Relaxed structures: HfFe2

In HfFe2, every Fe atom was replaced by Co or Ni. Each began in the structure of HfFe2, and the atoms and the lattice relaxed within its symmetry.

HfCo2 (Fd-3m), spin-polarized, relaxed in LDA (GPAW):
{"group": "Fd-3m", "origin": 2, "cell": {"a": 6.712}, "sites": [["Co", "16d", 0, 0, 0.5], ["Hf", "8a", 0.125, 0.125, 0.125]]}

HfNi2 (Fd-3m), relaxed in HSE06 (our DFT code):
{"group": "Fd-3m", "origin": 2, "cell": {"a": 6.88}, "sites": [["Hf", "8a", 0.125, 0.125, 0.125], ["Ni", "16d", 0, 0, 0.5]]}
